Relaxed structures: NaYbSe2

In NaYbSe2, every Se atom was replaced by S or Te. Each began in the structure of NaYbSe2, and the atoms and the lattice relaxed within its symmetry.

NaYbSe2 (R-3m), relaxed in PBEsol (VASP):
{"group": "R-3m", "cell": {"a": 4.02, "c": 20.68}, "sites": [["Na", "3a", 0, 0, 0], ["Se", "6c", 0, 0, 0.2423], ["Yb", "3b", 0, 0, 0.5]]}

NaYbS2 (R-3m), relaxed in PBEsol (VASP):
{"group": "R-3m", "cell": {"a": 3.864, "c": 19.737}, "sites": [["Na", "3a", 0, 0, 0], ["S", "6c", 0, 0, 0.2414], ["Yb", "3b", 0, 0, 0.5]]}

NaYbTe2 (R-3m), relaxed in PBEsol (VASP):
{"group": "R-3m", "cell": {"a": 4.301, "c": 22.356}, "sites": [["Na", "3a", 0, 0, 0], ["Te", "6c", 0, 0, 0.2431], ["Yb", "3b", 0, 0, 0.5]]}

NaYbS2 (R-3m), held on the lattice of NaYbSe2, relaxed in PBEsol (VASP):
{"group": "R-3m", "cell": {"a": 4.02, "c": 20.68}, "sites": [["Na", "3a", 0, 0, 0], ["S", "6c", 0, 0, 0.2368], ["Yb", "3b", 0, 0, 0.5]]}
